Relaxed structures: K2AlF6

In K2AlF6, every K atom was replaced by Li or Rb. Each began in the structure of K2AlF6, and the atoms and the lattice relaxed within its symmetry.

K2AlF6 (P-3m1), relaxed in BEEF-vdW (VASP):
{"group": "P-3m1", "cell": {"a": 5.787, "c": 4.765}, "sites": [["Al", "1a", 0, 0, 0], ["F", "6i", 0.1513, 0.3026, 0.7842], ["K", "2d", "1/3", "2/3", 0.3046]]}

K2AlF6 (P-3m1), relaxed in LDA (VASP):
{"group": "P-3m1", "cell": {"a": 5.454, "c": 4.362}, "sites": [["Al", "1a", 0, 0, 0], ["F", "6i", 0.1575, 0.3149, 0.7716], ["K", "2d", "1/3", "2/3", 0.2959]]}

K2AlF6 (P-3m1), relaxed in HSE06 (our DFT code):
{"group": "P-3m1", "cell": {"a": 5.641, "c": 4.71}, "sites": [["Al", "1a", 0, 0, 0], ["F", "6i", 0.1517, 0.3034, 0.7842], ["K", "2d", "1/3", "2/3", 0.3057]]}

K2AlF6 (P-3m1), relaxed in WC (SIESTA):
{"group": "P-3m1", "cell": {"a": 5.573, "c": 4.515}, "sites": [["Al", "1a", 0, 0, 0], ["F", "6i", 0.1569, 0.3137, 0.7757], ["K", "2d", "1/3", "2/3", 0.2872]]}

Li2AlF6 (P-3m1), unstable to distortion according to a learned potential, relaxed in HSE06 (our DFT code):
{"group": "P-3m1", "cell": {"a": 5.628, "c": 6.125}, "sites": [["Al", "1a", 0, 0, 0], ["F", "6i", 0.1506, 0.3012, 0.8322], ["Li", "2d", "1/3", "2/3", 0.8071]]}

Rb2AlF6 (P-3m1), relaxed in BEEF-vdW (VASP):
{"group": "P-3m1", "cell": {"a": 6.031, "c": 4.941}, "sites": [["Al", "1a", 0, 0, 0], ["F", "6i", 0.1454, 0.2907, 0.7913], ["Rb", "2d", "1/3", "2/3", 0.3052]]}

Rb2AlF6 (P-3m1), relaxed in LDA (VASP):
{"group": "P-3m1", "cell": {"a": 5.668, "c": 4.524}, "sites": [["Al", "1a", 0, 0, 0], ["F", "6i", 0.1514, 0.3029, 0.7786], ["Rb", "2d", "1/3", "2/3", 0.2994]]}

Rb2AlF6 (P-3m1), relaxed in r2SCAN (VASP):
{"group": "P-3m1", "cell": {"a": 5.817, "c": 4.709}, "sites": [["Al", "1a", 0, 0, 0], ["F", "6i", 0.148, 0.296, 0.7852], ["Rb", "2d", "1/3", "2/3", 0.3025]]}

Rb2AlF6 (P-3m1), relaxed in HSE06 (our DFT code):
{"group": "P-3m1", "cell": {"a": 5.87, "c": 4.895}, "sites": [["Al", "1a", 0, 0, 0], ["F", "6i", 0.146, 0.2919, 0.7919], ["Rb", "2d", "1/3", "2/3", 0.3044]]}

Rb2AlF6 (P-3m1), relaxed in WC (SIESTA):
{"group": "P-3m1", "cell": {"a": 5.764, "c": 4.736}, "sites": [["Al", "1a", 0, 0, 0], ["F", "6i", 0.1516, 0.3032, 0.7846], ["Rb", "2d", "1/3", "2/3", 0.29]]}

Rb2AlF6 (P-3m1), held on the lattice of K2AlF6, relaxed in PBEsol (our DFT code):
{"group": "P-3m1", "cell": {"a": 5.605, "c": 4.599}, "sites": [["Al", "1a", 0, 0, 0], ["F", "6i", 0.153, 0.306, 0.7803], ["Rb", "2d", "1/3", "2/3", 0.3003]]}

Rb2AlF6 (P-3m1), held on the lattice of K2AlF6, relaxed in LDA (VASP):
{"group": "P-3m1", "cell": {"a": 5.453, "c": 4.364}, "sites": [["Al", "1a", 0, 0, 0], ["F", "6i", 0.1561, 0.3121, 0.7719], ["Rb", "2d", "1/3", "2/3", 0.2917]]}

Rb2AlF6 (P-3m1), held on the lattice of K2AlF6, relaxed in r2SCAN (VASP):
{"group": "P-3m1", "cell": {"a": 5.585, "c": 4.534}, "sites": [["Al", "1a", 0, 0, 0], ["F", "6i", 0.1529, 0.3058, 0.7784], ["Rb", "2d", "1/3", "2/3", 0.299]]}

Rb2AlF6 (P-3m1), held on the lattice of K2AlF6, relaxed in HSE06 (our DFT code):
{"group": "P-3m1", "cell": {"a": 5.641, "c": 4.712}, "sites": [["Al", "1a", 0, 0, 0], ["F", "6i", 0.1509, 0.3017, 0.785], ["Rb", "2d", "1/3", "2/3", 0.3069]]}

Rb2AlF6 (P-3m1), held on the lattice of K2AlF6, relaxed in WC (SIESTA):
{"group": "P-3m1", "cell": {"a": 5.574, "c": 4.513}, "sites": [["Al", "1a", 0, 0, 0], ["F", "6i", 0.1556, 0.3111, 0.7755], ["Rb", "2d", "1/3", "2/3", 0.2897]]}
